Monoclinic MgGe2Sn2O5 from first principles

MgGe2Sn2O5 was derived from MgCd2Zn2O5 (Cm; itself made from ZnO by substitution) by replacing Zn by Sn, then replacing Cd by Ge.

Structure relaxed by PBEsol in our DFT code. Also run on that structure: the hybrid HSE06 (our DFT code), r2SCAN (VASP) and HLE17 (VASP).

Computing times, on virtual CPUs of a shared AMD EPYC server
Method | k-points | One run
PBEsol (our DFT code) | 7×7×7 | 93 s on 1 CPU
r2SCAN (VASP) | 7×7×7 | not given
HLE17 (VASP) | 7×7×7 | not given
HISS (our DFT code) | 5×5×5 | 1.9 min on 2 CPUs
HSE06 (our DFT code) | 5×5×5 | 2 min on 2 CPUs
One run is the wall time to compute the 10-atom cell from scratch, at fixed geometry with those k-points, plus any analysis of its bands, orbitals and charges, which differs between methods. Semilocal runs correct the energies, forces and stresses of HISS (our DFT code) and HSE06 (our DFT code) for a coarse k-mesh, and a single run's time leaves them out.

An atom moved by 1.2 Å as the cell relaxed, so its bonds may not be those that it was built with. The cell's proportions changed by 49% as it relaxed. HLE17 is the meta-GGA TPSS with its exchange raised by a quarter and its correlation halved, for band gaps. The HSE06 k-mesh is coarse, which can put its gap about 0.1 eV off. A review of the runs doubts the harmonic-mean electron mass, harmonic-mean hole mass and formation energy, as the cell's symmetry or starting geometry may have kept it from a lower structure.

The crystal is monoclinic (Cm). Its primitive cell in POSCAR format:
MgGe2Sn2O5
1.0
0 -3.1861 0
-6.494 1.5931 0.5643
-1.1562 1.5931 -7.6972
O Mg Sn Ge
5 1 2 2
Direct
0.6825 0.1381 0.227
0.0257 0.7648 0.2866
0.7406 0.497 0.9842
0.4255 0.4568 0.3941
0.013 0.3408 0.6852
0.8405 0.4444 0.2366
0.0527 0.0168 0.0886
0.2209 0.6124 0.8294
0.5984 0.7509 0.4459
0.4002 0.2279 0.5724

Mg has 5 O at 1.97 to 2.15 Å; Sn has 3 O at 2.10 to 2.18 Å; Ge has 3 O at 1.97 to 2.02 Å.

Property | PBEsol | HSE06 | r2SCAN | HLE17
Band gap (eV) | 1.48 | 2.27 | 1.80 | 2.38
Formation energy (eV/atom) | −1.481 | n/a | n/a | n/a
Volume per atom (Å³) | 16.13 | n/a | n/a | n/a
Harmonic-mean electron mass (m_e) | 0.474 | 0.488 | 0.500 | n/a
Harmonic-mean hole mass (m_e) | 1.51 | 1.41 | 1.51 | n/a

In PBEsol the gap is indirect; the valence edge is mainly O p and Sn s. The machine-learned potential MACE-MPA-0 has no result, as it relaxes the parent to another structure.